Relaxed structures: BaS

Biaxial strain was applied to BaS in the (111) plane. Positive strain is tensile. The atoms and the rest of the lattice relaxed, so that the only stress is the imposed one.

BaS (Fm-3m), relaxed in revPBE (ABINIT):
{"group": "Fm-3m", "cell": {"a": 6.499}, "sites": [["Ba", "4a", 0, 0, 0], ["S", "4b", 0, 0, 0.5]]}

BaS (Fm-3m), -1.5% biaxial strain in the (111) plane, relaxed in r2SCAN (VASP):
{"group": "R-3m", "cell": {"a": 4.473, "c": 11.273}, "sites": [["Ba", "3a", 0, 0, 0], ["S", "3b", 0, 0, 0.5]]}

BaS (Fm-3m), -1.5% biaxial strain in the (111) plane, relaxed in revPBE (ABINIT):
{"group": "R-3m", "cell": {"a": 4.526, "c": 11.39}, "sites": [["Ba", "3a", 0, 0, 0], ["S", "3b", 0, 0, 0.5]]}

BaS (Fm-3m), -1.5% biaxial strain in the (111) plane, relaxed in PBE (CP2K):
{"group": "R-3m", "cell": {"a": 4.516, "c": 11.364}, "sites": [["Ba", "3a", 0, 0, 0], ["S", "3b", 0, 0, 0.5]]}

BaS (Fm-3m), -0.75% biaxial strain in the (111) plane, relaxed in r2SCAN (VASP):
{"group": "R-3m", "cell": {"a": 4.507, "c": 11.198}, "sites": [["Ba", "3a", 0, 0, 0], ["S", "3b", 0, 0, 0.5]]}

BaS (Fm-3m), -0.75% biaxial strain in the (111) plane, relaxed in revPBE (ABINIT):
{"group": "R-3m", "cell": {"a": 4.561, "c": 11.323}, "sites": [["Ba", "3a", 0, 0, 0], ["S", "3b", 0, 0, 0.5]]}

BaS (Fm-3m), -0.75% biaxial strain in the (111) plane, relaxed in PBE (CP2K):
{"group": "R-3m", "cell": {"a": 4.551, "c": 11.298}, "sites": [["Ba", "3a", 0, 0, 0], ["S", "3b", 0, 0, 0.5]]}

BaS (Fm-3m), +0.75% biaxial strain in the (111) plane, relaxed in r2SCAN (VASP):
{"group": "R-3m", "cell": {"a": 4.575, "c": 11.045}, "sites": [["Ba", "3a", 0, 0, 0], ["S", "3b", 0, 0, 0.5]]}

BaS (Fm-3m), +0.75% biaxial strain in the (111) plane, relaxed in revPBE (ABINIT):
{"group": "R-3m", "cell": {"a": 4.63, "c": 11.189}, "sites": [["Ba", "3a", 0, 0, 0], ["S", "3b", 0, 0, 0.5]]}

BaS (Fm-3m), +0.75% biaxial strain in the (111) plane, relaxed in PBE (CP2K):
{"group": "R-3m", "cell": {"a": 4.619, "c": 11.163}, "sites": [["Ba", "3a", 0, 0, 0], ["S", "3b", 0, 0, 0.5]]}

BaS (Fm-3m), +1.5% biaxial strain in the (111) plane, relaxed in r2SCAN (VASP):
{"group": "R-3m", "cell": {"a": 4.61, "c": 10.968}, "sites": [["Ba", "3a", 0, 0, 0], ["S", "3b", 0, 0, 0.5]]}

BaS (Fm-3m), +1.5% biaxial strain in the (111) plane, relaxed in revPBE (ABINIT):
{"group": "R-3m", "cell": {"a": 4.664, "c": 11.121}, "sites": [["Ba", "3a", 0, 0, 0], ["S", "3b", 0, 0, 0.5]]}

BaS (Fm-3m), +1.5% biaxial strain in the (111) plane, relaxed in PBE (CP2K):
{"group": "R-3m", "cell": {"a": 4.654, "c": 11.095}, "sites": [["Ba", "3a", 0, 0, 0], ["S", "3b", 0, 0, 0.5]]}

BaS (Fm-3m), +1.5% biaxial strain in the (111) plane, other dimensions held, relaxed in r2SCAN (VASP):
{"group": "R-3m", "cell": {"a": 4.61, "c": 11.124}, "sites": [["Ba", "3a", 0, 0, 0], ["S", "3b", 0, 0, 0.5]]}

BaS (Fm-3m), +1.5% biaxial strain in the (111) plane, other dimensions held, relaxed in revPBE (ABINIT):
{"group": "R-3m", "cell": {"a": 4.664, "c": 11.256}, "sites": [["Ba", "3a", 0, 0, 0], ["S", "3b", 0, 0, 0.5]]}

BaS (Fm-3m), +1.5% biaxial strain in the (111) plane, other dimensions held, relaxed in PBE (CP2K):
{"group": "R-3m", "cell": {"a": 4.654, "c": 11.231}, "sites": [["Ba", "3a", 0, 0, 0], ["S", "3b", 0, 0, 0.5]]}
